Computed properties of CsTlBrF2 (Imm2)

This crystal was derived from CsTlClF2 (Imm2; itself made from CsTlF3 by substitution) by replacing Cl by Br.

PBE: plane-wave DFT (our DFT code), gave the structure
HSE06@PBE: hybrid DFT (GPAW), at the PBE geometry
PET-MAD-S 1.6: machine-learned potential, relaxed for itself

Computing times, on virtual CPUs of a shared Intel Xeon (Granite Rapids) server
Method | k-points | One run
PBE (our DFT code) | 5×5×5 | 2 min on 1 CPU
r2SCAN+D3(BJ) (our DFT code) | 5×5×5 | 68 s on 1 CPU
HSE06@PBE (GPAW) | 3×3×3 | not given
PET-MAD-S 1.6 | n/a | under 1 s on 1 CPU
One run is the wall time to compute the 10-atom cell from scratch, at fixed geometry with those k-points, plus any analysis of its bands, orbitals and charges, which differs between methods.

A machine-learned potential finds that this structure, once disturbed, distorts and gains at least 12 meV per atom. The HSE06@PBE k-mesh misses a band edge, which was reached by a step of 0.35 eV along the PBE bands. Spin-orbit coupling is left out of the properties listed below, though the crystal holds Tl. The formation energy's elemental references include the Br2 molecule.

The crystal is orthorhombic (Imm2). Its primitive cell in fractional coordinates:
a, b, c = 7.347, 7.347, 7.347 Å; α, β, γ = 114.55°, 96.82°, 117.75°
F 0.25 0.0599 0.8099
F 0.2706 0.0431 0.2275
F 0.8157 0.0431 0.7725
F 0.25 0.4401 0.1901
Br 0.7742 0.5303 0.7561
Br 0.7742 0.018 0.2439
Cs 0.6776 0.4527 0.2249
Cs 0.2278 0.4527 0.7751
Tl 0.4295 0.9295 0.5
Tl 0.0306 0.0306 0

Property | Method and value
Band gap (eV) | PBE gives 2.34, HSE06@PBE gives 3.34
Formation energy (eV/atom) | PBE gives −1.880, PET-MAD-S 1.6 gives −2.091
Volume per atom (Å³) | PBE gives 29.42, PET-MAD-S 1.6 gives 27.75
Highest TO phonon at Γ (cm⁻¹) | PBE gives 334, PET-MAD-S 1.6 gives 381

In PBE the gap is indirect; the valence edge is mainly Br p, F p and Tl s.

At 0 K, PBE finds it unstable, with imaginary vibration at the zone centre (down to 30i cm⁻¹).